Relaxed structures: WB2

The amount of Al in WB2 was varied, by putting it in place of one B atom (site 3 of 3) in cells of 48 and 12 atoms. In each cell the atoms and the lattice relaxed.

Al substituting for B (site 3 of 3) in WB2 (P63/mmc), 3.12% Al, relaxed in r2SCAN (VASP):
{"group": "P-6m2", "cell": {"a": 6.089, "c": 14.038}, "sites": [["Al", "1a", 0, 0, 0], ["B", "1d", "1/3", "2/3", 0.5], ["B", "1e", "2/3", "1/3", 0], ["B", "1f", "2/3", "1/3", 0.5], ["B", "2g", 0, 0, 0.2285], ["B", "2h", "1/3", "2/3", 0.2756], ["B", "3j", 0.1817, 0.3635, 0], ["B", "3j", 0.5011, 0.0021, 0], ["B", "3k", 0.1666, 0.3332, 0.5], ["B", "3k", 0.333, 0.1665, 0.5], ["B", "6n", 0.3326, 0.1663, 0.2751], ["B", "6n", 0.5002, 0.0004, 0.2296], ["W", "2g", 0, 0, 0.3865], ["W", "2h", "1/3", "2/3", 0.1183], ["W", "6n", 0.3482, 0.1741, 0.1182], ["W", "6n", 0.501, 0.0021, 0.3875]]}

Al substituting for B (site 3 of 3) in WB2 (P63/mmc), 3.12% Al, relaxed in PBEsol (Quantum ESPRESSO):
{"group": "P-6m2", "cell": {"a": 6.062, "c": 14.014}, "sites": [["Al", "1a", 0, 0, 0], ["B", "1d", "1/3", "2/3", 0.5], ["B", "1e", "2/3", "1/3", 0], ["B", "1f", "2/3", "1/3", 0.5], ["B", "2g", 0, 0, 0.2283], ["B", "2h", "1/3", "2/3", 0.2758], ["B", "3j", 0.1819, 0.3638, 0], ["B", "3j", 0.5013, 0.0026, 0], ["B", "3k", 0.1666, 0.3332, 0.5], ["B", "3k", 0.3329, 0.1665, 0.5], ["B", "6n", 0.3326, 0.1663, 0.2753], ["B", "6n", 0.5002, 0.0003, 0.2296], ["W", "2g", 0, 0, 0.3865], ["W", "2h", "1/3", "2/3", 0.1183], ["W", "6n", 0.3484, 0.1742, 0.1183], ["W", "6n", 0.501, 0.002, 0.3875]]}

Al substituting for B (site 3 of 3) in WB2 (P63/mmc), 12.5% Al, relaxed in r2SCAN (VASP):
12
Lattice="3.002 0 0 -1.501 2.5998 0 0 0 15.6904" pbc="T T T"
W -0.014 1.738 1.598
B 2.988 0.005 2.895
Al 1.487 0.872 4.16
W -0.014 1.738 6.498
B 1.487 0.872 8.02
B -0.014 1.738 8.638
W 1.487 0.872 10.262
B 2.988 0.005 11.858
B -0.014 1.738 11.858
W 1.487 0.872 13.478
B -0.014 1.738 15.048
B 1.487 0.872 15.682

Al substituting for B (site 3 of 3) in WB2 (P63/mmc), 12.5% Al, relaxed in PBEsol (Quantum ESPRESSO):
12
Lattice="2.9878 0 0 -1.4939 2.5875 0 0 0 15.6627" pbc="T T T"
W -0.014 1.73 1.589
B 2.974 0.005 2.896
Al 1.48 0.868 4.168
W -0.014 1.73 6.486
B 1.48 0.868 8.002
B -0.014 1.73 8.63
W 1.48 0.868 10.242
B 2.974 0.005 11.835
B -0.014 1.73 11.836
W 1.48 0.868 13.45
B -0.014 1.73 15.015
B 1.48 0.868 15.654

Al substituting for B (site 3 of 3) in WB2 (P63/mmc), 12.5% Al, relaxed in PBE (GPAW):
12
Lattice="3.0069 0 0 -1.5034 2.604 0 0 0 15.7864" pbc="T T T"
W -0.014 1.741 1.598
B 2.993 0.005 2.914
Al 1.49 0.873 4.193
W -0.014 1.741 6.543
B 1.49 0.873 8.074
B -0.014 1.741 8.696
W 1.49 0.873 10.321
B 2.993 0.005 11.93
B -0.014 1.741 11.932
W 1.49 0.873 13.56
B -0.014 1.741 15.137
B 1.49 0.873 15.771
